Relaxed structures: Cd8SSe7

Shear strain was applied to Cd8SSe7 between [100] and [010]. The strain is the decrease of the right angle between them, in hundredths of a radian. Indices refer to the conventional cell of the ordered crystal (Pm). On the hexagonal axes of the simpler crystal in which S and Se aren't told apart, [010] is of the type <11-20> and [100] is of the type <10-11>. Only the atoms relaxed in the strained cells.

Cd8SSe7 (Pm), relaxed in LDA (VASP):
{"group": "Pm", "cell": {"a": 10.088, "b": 4.236, "c": 10.091, "beta": 93.33}, "sites": [["Cd", "1a", 0.0814, 0, 0.9253], ["Cd", "1a", 0.1598, 0, 0.3262], ["Cd", "1a", 0.5834, 0, 0.4152], ["Cd", "1a", 0.6656, 0, 0.8333], ["Cd", "1b", 0.3294, 0.5, 0.6649], ["Cd", "1b", 0.4193, 0.5, 0.0827], ["Cd", "1b", 0.8439, 0.5, 0.1662], ["Cd", "1b", 0.9159, 0.5, 0.5851], ["S", "1a", 0.9776, 0, 0.1455], ["Se", "1a", 0.3934, 0, 0.2286], ["Se", "1a", 0.4776, 0, 0.645], ["Se", "1a", 0.8969, 0, 0.7322], ["Se", "1b", 0.1428, 0.5, 0.4746], ["Se", "1b", 0.2277, 0.5, 0.8972], ["Se", "1b", 0.6505, 0.5, 0.9815], ["Se", "1b", 0.7313, 0.5, 0.3931]]}

Cd8SSe7 (Pm), +1.5% shear strain between [100] and [010], relaxed in LDA (VASP):
16
Lattice="10.0879 0.0757 0 0.0318 4.2363 0 -0.5855 -0.0044 10.0743" pbc="T T T"
Cd 4.197 2.154 0.833
S 9.809 4.297 1.465
Cd 8.432 2.188 1.674
Se 3.834 0.038 2.303
Cd 1.421 0.015 3.286
Se 7.163 2.153 3.96
Cd 5.643 0.044 4.183
Se 1.178 2.135 4.781
Cd 8.913 2.19 5.895
Se 4.472 4.251 6.498
Cd 2.95 2.142 6.698
Se 8.62 0.073 7.377
Cd 6.227 0.053 8.395
Se 1.788 2.113 9.038
Cd 0.279 0.003 9.322
Se 6.003 2.173 9.888

Cd8SSe7 (Pm), +3% shear strain between [100] and [010], relaxed in LDA (VASP):
16
Lattice="10.0879 0.1513 0 0.0635 4.2363 0 -0.5855 -0.0088 10.0743" pbc="T T T"
Cd 4.211 2.191 0.834
S 9.841 4.357 1.465
Cd 8.448 2.256 1.674
Se 3.833 0.077 2.304
Cd 1.42 0.029 3.287
Se 7.18 2.188 3.959
Cd 5.644 0.087 4.182
Se 1.193 2.152 4.782
Cd 8.928 2.262 5.895
Se 4.506 4.267 6.498
Cd 2.967 2.166 6.697
Se 8.619 0.147 7.377
Cd 6.226 0.107 8.396
Se 1.805 2.108 9.037
Cd 0.281 0.006 9.321
Se 6.017 2.228 9.888

Cd8SSe7 (Pm), +4.5% shear strain between [100] and [010], relaxed in LDA (VASP):
16
Lattice="10.0879 0.227 0 0.0953 4.2363 0 -0.5855 -0.0132 10.0743" pbc="T T T"
Cd 4.226 2.23 0.835
S 9.875 4.416 1.463
Cd 8.465 2.324 1.673
Se 3.832 0.117 2.305
Cd 1.419 0.046 3.288
Se 7.198 2.222 3.958
Cd 5.644 0.129 4.181
Se 1.207 2.171 4.783
Cd 8.941 2.336 5.896
Se 4.539 4.282 6.497
Cd 2.984 2.19 6.695
Se 8.618 0.223 7.379
Cd 6.225 0.16 8.397
Se 1.823 2.1 9.036
Cd 0.378 4.242 9.32
Se 6.032 2.283 9.89
